Relaxed structures: FeCl4

In FeCl4, every Cl atom was replaced by Br or I. Each began in the structure of FeCl4, and the atoms and the lattice relaxed within its symmetry.

FeCl4 (I-42m), spin-polarized, relaxed in r2SCAN+D3(BJ):
{"group": "I-42m", "cell": {"a": 5.069, "c": 10.019}, "sites": [["Cl", "8i", 0.2405, 0.2405, 0.8748], ["Fe", "2a", 0, 0, 0]]}

FeCl4 (I-42m), spin-polarized, relaxed in rVV10:
{"group": "I-42m", "cell": {"a": 5.012, "c": 10.101}, "sites": [["Cl", "8i", 0.2431, 0.2431, 0.8739], ["Fe", "2a", 0, 0, 0]]}

FeBr4 (I-42m), spin-polarized, relaxed in r2SCAN+D3(BJ):
{"group": "I-42m", "cell": {"a": 5.343, "c": 10.564}, "sites": [["Br", "8i", 0.2467, 0.2467, 0.8738], ["Fe", "2a", 0, 0, 0]]}

FeBr4 (I-42m), spin-polarized, relaxed in rVV10:
{"group": "I-42m", "cell": {"a": 5.319, "c": 10.547}, "sites": [["Br", "8i", 0.2492, 0.2492, 0.8726], ["Fe", "2a", 0, 0, 0]]}

FeI4 (I-42m), spin-polarized, relaxed in r2SCAN+D3(BJ):
{"group": "I-42m", "cell": {"a": 5.777, "c": 11.439}, "sites": [["Fe", "2a", 0, 0, 0], ["I", "8i", 0.2497, 0.2497, 0.3735]]}

FeI4 (I-42m), spin-polarized, relaxed in rVV10:
{"group": "I-42m", "cell": {"a": 5.748, "c": 11.353}, "sites": [["Fe", "2a", 0, 0, 0], ["I", "8i", 0.2467, 0.2467, 0.3722]]}

FeI4 (I-42m), spin-polarized, relaxed in HSE06+D3(BJ) (doubtful: it relaxed to a cell whose proportions differ from the given one's by over 8%):
{"group": "I-42m", "cell": {"a": 5.478, "c": 11.929}, "sites": [["Fe", "2a", 0, 0, 0], ["I", "8i", 0.2422, 0.2422, 0.3727]]}
